Orthorhombic RhNiCu2Al4 from first principles

RhNiCu2Al4 was built from RhNiCu2Al4 (Amm2; itself made from AlCu by substitution) by rearranging the Ni and Cu atoms into a pattern of space group Imm2.

How was it computed?
Our DFT code relaxed the cell in r2SCAN, with our DFT code's soft PAW datasets, plane waves to 500 eV, Gaussian smearing of 0.1 eV. That geometry also served for the hybrid HSE06 (our DFT code). A copy was also relaxed with PBEsol (our DFT code).

Computing times, on virtual CPUs of a shared AMD EPYC server
Method | k-points | One run
r2SCAN (our DFT code) | 6×6×6 | 3.4 min on 1 CPU
r2SCAN (GPAW) | 6×6×6 | not given
PBEsol (our DFT code) | 6×6×6 | 2.2 min on 1 CPU
r2SCAN (our DFT code, second run) | 6×6×6 | 2.6 min on 1 CPU
HSE06 (our DFT code) | 6×6×6 | 6.2 min on 8 CPUs
One run is the wall time to compute the 16-atom cell from scratch, at fixed geometry with those k-points, plus any analysis of its bands, orbitals and charges, which differs between methods.

The properties listed below are for a state with no moment on Ni. HSE06 tends to make a metal's bands too wide and its moments too large, so a GGA is often nearer to measurement. The density of states is a broadened average over interpolated bands, and can be 20% or more from the value at the Fermi level itself. The k-mesh alone can make changes of about 3% in the density of states, so its trend here is hardly resolved.

Where are the atoms?
data_RhNiCu2Al4
_symmetry_space_group_name_H-M 'Imm2'
_symmetry_Int_Tables_number 44
_cell_length_a 5.869
_cell_length_b 5.883
_cell_length_c 11.78
_cell_angle_alpha 90
_cell_angle_beta 90
_cell_angle_gamma 90
loop_
_atom_site_label
_atom_site_fract_x
_atom_site_fract_y
_atom_site_fract_z
Al1 0.2505 0.2493 0.2461
Al2 0.2416 0.2428 0.4961
Ni1 0 0 0.3688
Cu1 0 0.5 0.3707
Cu2 0 0 0.8737
Cu3 0.5 0 0.3714
Ni2 0 0 0.6246
Cu4 0.5 0 0.121
Rh1 0 0 0.1175
Rh2 0 0.5 0.1207

What is known of its stability?
At 0 K, PBEsol finds no imaginary vibration at the zone centre. In r2SCAN another ordering, of space group Amm2, lies 6 meV/atom lower.

What does the calculation predict?
Property | r2SCAN | HSE06 | PBEsol
Formation energy (eV/atom) | −0.583 | n/a | −0.557
Volume per atom (Å³) | 12.71 | n/a | 12.67
Bulk modulus (GPa) | n/a | n/a | 160
Density of states within 0.4 eV of E_F (states/eV per atom) | 0.30 | 0.25 | 0.32

It has no band gap in r2SCAN. It has none in HSE06 either.